Computed properties of Ba2Ir3O8 (C2/m)

The starting structure is a calculated one from the Alexandria database (agm005624176).

How was it computed?
VASP relaxed the cell in r2SCAN, with PBE PAW potentials (O, Ba_sv_GW, Ir), a 520 eV cutoff, Gaussian smearing of 0.1 eV. A copy was also relaxed with the machine-learned potential MACE-MPA-0.

Computing times, on virtual CPUs of a shared AMD EPYC server
Method | k-points | One run
r2SCAN (VASP) | 6×6×6 | not given
r2SCAN (GPAW) | 6×6×6 | 10 min on 8 CPUs
MACE-MPA-0 | n/a | under 1 s on 1 CPU
One run is the wall time to compute the 13-atom cell from scratch, at fixed geometry with those k-points, plus any analysis of its bands, orbitals and charges, which differs between methods.

The density of states is a broadened average over interpolated bands, and can be 20% or more from the value at the Fermi level itself. The k-mesh alone can make changes of about 3% in the density of states, so its trend here is hardly resolved. A review of the runs doubts the density of states, as the average over energy may be far from the value at the Fermi level itself, and can even change the other way.

Where are the atoms?
The crystal is monoclinic (C2/m). Its primitive cell in extended XYZ format, in Å:
13
Lattice="6.7859 0.0289 0.0182 3.676 5.704 0.0182 -1.6903 -0.9262 5.1139" pbc="T T T"
O 0.223 0.122 2.08
O 8.549 4.684 3.07
O 3.332 1.826 2.691
O 5.44 2.981 2.459
O 5.574 0.946 4.525
O 3.198 3.861 0.625
O 4.975 0.618 0.625
O 3.796 4.189 4.525
Ba 1.57 0.86 4.242
Ba 7.201 3.946 0.909
Ir 0 0 0
Ir 5.151 1.006 2.575
Ir 3.62 3.801 2.575

What is known of its stability?
At 0 K, MACE-MPA-0 finds no imaginary vibration at the zone centre.

What does the calculation predict?
Formation energy (eV/atom): r2SCAN gives −1.591, MACE-MPA-0 gives −1.558
Volume per atom (Å³): r2SCAN gives 15.20, MACE-MPA-0 gives 15.63
Bulk modulus (GPa): MACE-MPA-0 gives 101
Density of states within 0.4 eV of E_F (states/eV per atom): r2SCAN gives 0.45

It has no band gap in r2SCAN, and the states at the Fermi level are mainly Ir d and O p.